Ba4RuCoO8 (Cmmm)

The starting structure is that of Sr4RuMnO8 (Cmmm), with Mn replaced by Co, and Sr replaced by Ba.

Method
VASP relaxed the atoms and the lattice in PBE+U, with PBE PAW potentials (O, Co, Ru_pv, Ba_sv_GW), a 520 eV cutoff, Gaussian smearing of 0.05 eV, U = 3.32 eV on Co d and 4×4×2 k-points along the computed cell's own vectors. r2SCAN was run once at that geometry, with no U, from the same starting spins. The spins are collinear and spin–orbit coupling is left out, so no moment has an orbital part. An atom's moment is the part within a sphere round it, so the atoms' moments needn't add up to the cell's. In a test, such moments on V to Ni lay typically 0.2 to 0.4 μB from measured ordered moments. In a test, a search of spin orders like the one below ended with antiparallel spins for three in four known antiferromagnets, and with parallel ones for seven in eight ferromagnets.

Computing times, on virtual CPUs of a shared server
Method | k-points | Work | Runs | Total CPU time
PBE+U (VASP) | 4×4×2 | 1 cell of 28 atoms, relaxed | 14 | 24 h
r2SCAN (VASP) | 4×4×2 | 1 cell of 28 atoms, fixed geometry | 1 | 13 h
A total includes any relaxation, mostly from another method's geometry, and further runs for band edges, spin states, other properties or references, whose cells and meshes can differ.

The PBE+U formation energy is against the pure elements, each relaxed by the same method but with no U on Co. It includes the fitted corrections of Wang et al. (2021) that the Materials Project uses: −0.687 eV for each O and −1.638 eV for each Co. In a test on known compounds, such values lay typically 0.05 eV per atom from measured enthalpies, and over 0.18 in one case of ten. It doesn't show whether the crystal is stable against other compounds.

Structure
The crystal is orthorhombic (Cmmm). Its 28-atom cell in extended XYZ format, in Å:
28
Lattice="0 0 -5.814 -5.8208 0 0 0 13.065 0" pbc="T T T"
O -1.394 0 -1.401
O -4.427 0 -4.413
O -4.427 0 -1.401
O -1.394 0 -4.413
O -2.91 8.549 0
O -2.91 1.898 -2.907
O -2.91 11.167 -2.907
O -2.91 4.516 0
O -4.304 6.533 -1.401
O -1.517 6.533 -4.413
O -1.517 6.533 -1.401
O -4.304 6.533 -4.413
O 0 2.016 0
O 0 8.43 -2.907
O 0 4.635 -2.907
O 0 11.049 0
Co -2.91 0 -2.907
Co 0 6.533 -2.907
Ru 0 0 0
Ru -2.91 6.533 0
Ba -2.91 11.225 0
Ba -2.91 4.686 -2.907
Ba -2.91 8.379 -2.907
Ba -2.91 1.84 0
Ba 0 4.693 0
Ba 0 11.218 -2.907
Ba 0 1.847 -2.907
Ba 0 8.372 0

Spin moments in μB, in the same order of atoms:
PBE+U: 0.19 0.19 0.19 0.19 −0.10 0.25 0.25 −0.10 −0.19 −0.19 −0.19 −0.19 0.10 −0.25 −0.25 0.10 3.03 −3.03 1.95 −1.95 0.01 −0.01 −0.01 0.01 −0.01 0.01 0.01 −0.01
r2SCAN: 0.14 0.14 0.14 0.14 −0.09 0.03 0.03 −0.09 −0.14 −0.14 −0.14 −0.14 0.09 −0.03 −0.03 0.09 1.98 −1.98 2.04 −2.04 0.01 −0.01 −0.01 0.01 −0.01 0.01 0.01 −0.01

Results
Property | Method and value
Net spin moment of the 28-atom cell | PBE+U gives 0.00 μB, r2SCAN gives 0.00 μB
Formation energy | PBE+U gives −2.463 eV/atom
Volume | PBE+U gives 15.79 Å³ per atom

In PBE+U the state given has antiparallel spins that cancel, and a gap at the computed k-points. Its spins started with sizes of 0.6 μB on Co and 2 μB on Ru. The cell was doubled to hold this order. The crystal was first relaxed from a start with parallel spins, and two other patterns of signs were then tried at that geometry. The lower lay 136 meV per atom of Co or Ru below the first state, so it was relaxed in its turn and is the one given. The first had parallel spins, with a net moment of 10.00 μB for this cell. An order that wasn't tried may lie lower. The relaxation kept the symmetry of the atoms and their starting spins. Any distortions of under 0.02 Å were then averaged out. r2SCAN reached another spin state than PBE+U did.